Relaxed structures: CsRbO

One point defect at a time was put into strained CsRbO: O vacancy; Rb vacancy; Cs vacancy. The perfect cell has 24 atoms. Its lattice was held, and the atoms relaxed.

CsRbO (I-4m2), under -0.5% of biaxial strain in the (001) plane, relaxed in PBEsol (Quantum ESPRESSO):
{"group": "I-4m2", "cell": {"a": 4.85, "c": 6.875}, "sites": [["Cs", "2d", 0, 0.5, 0.75], ["O", "2a", 0, 0, 0], ["Rb", "2c", 0, 0.5, 0.25]]}

A neutral O vacancy in CsRbO (I-4m2), under -0.5% of biaxial strain in the (001) plane, 24-atom cell, relaxed in PBEsol (Quantum ESPRESSO):
{"group": "I-4m2", "cell": {"a": 9.701, "c": 13.749}, "sites": [["Cs", "8i", 0, 0.2505, 0.3749], ["Cs", "8i", 0, 0.2694, 0.8653], ["O", "2b", 0, 0, 0.5], ["O", "4f", 0, 0.5, 0.002], ["O", "8h", 0.2479, 0.2521, 0.25], ["Rb", "8i", 0, 0.241, 0.6205], ["Rb", "8i", 0, 0.259, 0.1297]]}

A neutral Rb vacancy in CsRbO (I-4m2), under -0.5% of biaxial strain in the (001) plane, 24-atom cell, spin-polarized, relaxed in PBEsol (Quantum ESPRESSO):
{"group": "I-4m2", "cell": {"a": 9.701, "c": 13.749}, "sites": [["Cs", "2c", 0, 0.5, 0.25], ["Cs", "2d", 0, 0.5, 0.75], ["Cs", "4e", 0, 0, 0.27], ["Cs", "8g", 0.2297, 0.2297, 0.5], ["O", "8i", 0, 0.2547, 0.8727], ["O", "8i", 0, 0.2625, 0.3686], ["Rb", "2a", 0, 0, 0], ["Rb", "4f", 0, 0.5, 0.0011], ["Rb", "8h", 0.2489, 0.2511, 0.25]]}

A neutral Cs vacancy in CsRbO (I-4m2), under -0.5% of biaxial strain in the (001) plane, 24-atom cell, spin-polarized, relaxed in PBEsol (Quantum ESPRESSO):
{"group": "I-4m2", "cell": {"a": 9.701, "c": 13.749}, "sites": [["Cs", "2c", 0, 0.5, 0.25], ["Cs", "4e", 0, 0, 0.2495], ["Cs", "8g", 0.2495, 0.2495, 0], ["O", "8i", 0, 0.2413, 0.3793], ["O", "8i", 0, 0.2422, 0.8789], ["Rb", "2a", 0, 0, 0], ["Rb", "2b", 0, 0, 0.5], ["Rb", "4f", 0, 0.5, 0.5282], ["Rb", "8h", 0.2217, 0.2783, 0.75]]}
